Computed properties of Na2AuCl5 (Cmcm)

This crystal was derived from Li2AgF5 (Cmcm) by replacing Ag by Au, then replacing Li by Na, then replacing F by Cl.

How was it computed?
Structure relaxed by PBE in our DFT code. Also run on that structure: the hybrid PBE0@PBE (GPAW). Relaxed separately: the machine-learned potential PET-MAD-S 1.6.

Computing times, on virtual CPUs of a shared Intel Xeon (Granite Rapids) server
Method | k-points | One run
PBE (our DFT code) | 6×6×3 | 3.6 min on 1 CPU
PBE0@PBE (GPAW) | 4×4×2 | not given
PET-MAD-S 1.6 | n/a | under 1 s on 1 CPU
One run is the wall time to compute the 16-atom cell from scratch, at fixed geometry with those k-points, plus any analysis of its bands, orbitals and charges, which differs between methods.

Where are the atoms?
The crystal is orthorhombic (Cmcm). Its primitive cell in extended XYZ format, in Å:
16
Lattice="3.1489 -6.5089 0 3.1489 6.5089 0 0 0 12.1415" pbc="T T T"
Na 3.149 -4.291 5.087
Na 3.149 -4.291 0.983
Na 3.149 4.291 11.158
Na 3.149 4.291 7.054
Cl 3.149 -2.492 10.795
Cl 3.149 -2.492 7.417
Cl 3.149 -5.768 10.749
Cl 3.149 -5.768 7.463
Cl 3.149 -2.712 3.035
Cl 3.149 2.712 9.106
Cl 3.149 5.768 4.679
Cl 3.149 5.768 1.392
Cl 3.149 2.492 1.346
Cl 3.149 2.492 4.725
Au 3.149 -4.124 9.106
Au 3.149 4.124 3.035

What is known of its stability?
At 0 K, PBE finds it unstable, with imaginary vibration at the zone centre (down to 32i cm⁻¹).

What does the calculation predict?
Property | Method and value
Band gap (eV) | PBE gives 0.31, PBE0@PBE gives 2.15
Formation energy (eV/atom) | PBE gives −1.053, PET-MAD-S 1.6 gives −1.214
Volume per atom (Å³) | PBE gives 31.11, PET-MAD-S 1.6 gives 27.75
Bulk modulus (GPa) | PET-MAD-S 1.6 gives 10
Harmonic-mean hole mass (m_e) | PBE gives 1.51
Highest TO phonon at Γ (cm⁻¹) | PBE gives 329, PET-MAD-S 1.6 gives 333

In PBE the gap is indirect; the conduction edge is mainly Cl p and Au d.